Tetragonal Mg4InSe5 from first principles

Mg4InSe5 was built from Mg4ScSe5 (I4/mmm) by replacing Sc by In.

Method
The geometry is from r2SCAN (VASP, 450 eV cutoff) under symmetry constraints. Values from PBEsol (VASP) and the machine-learned potential PET-OMAD-S follow a separate relaxation.

Computing times, on virtual CPUs of a shared Intel Xeon server
Method | k-points | One run
r2SCAN (VASP) | 8×8×8 | 3.9 min on 2 CPUs
PBEsol (VASP) | 8×8×8 | 2.8 min on 1 CPU
rSCAN (VASP) | 8×8×8 | 12 min on 1 CPU
MS0 (VASP) | 8×8×8 | 9 min on 1 CPU
HSE06 (VASP) | 8×8×8 | 38 min on 16 CPUs
PET-OMAD-S | n/a | under 1 s on 1 CPU
One run is the wall time to compute the 10-atom cell from scratch, at fixed geometry with those k-points, plus any analysis of its bands, orbitals and charges, which differs between methods. HSE06 (VASP) takes its exact exchange from every second k-point along each axis.

The density of states is a broadened average over interpolated bands, and can be 20% or more from the value at the Fermi level itself.

Structure
The crystal is tetragonal (I4/mmm). Its primitive cell in fractional coordinates:
a, b, c = 3.922, 3.922, 14.283 Å; α, β, γ = 97.89°, 82.11°, 90°
Mg 0.202 0.798 0.5959
Mg 0.798 0.202 0.4041
Mg 0.3952 0.6048 0.2097
Mg 0.6048 0.3952 0.7903
In 0 0 0
Se 0.5 0.5 0
Se 0.1054 0.8946 0.7892
Se 0.8946 0.1054 0.2108
Se 0.2986 0.7014 0.4028
Se 0.7014 0.2986 0.5972

Properties
Method | Formation energy (eV/atom) | Volume per atom (Å³) | Bulk modulus (GPa) | Density of states at E_F (states/eV per atom)
r2SCAN | −1.251 | 21.55 | n/a | 0.06
PBEsol | −1.080 | 21.25 | n/a | 0.06
PET-OMAD-S | −1.079 | 21.19 | 59 | n/a

It has no band gap in r2SCAN. It has none in HSE06 either.

Stability
At 0 K, PET-OMAD-S finds no imaginary vibration in a supercell of 40 atoms.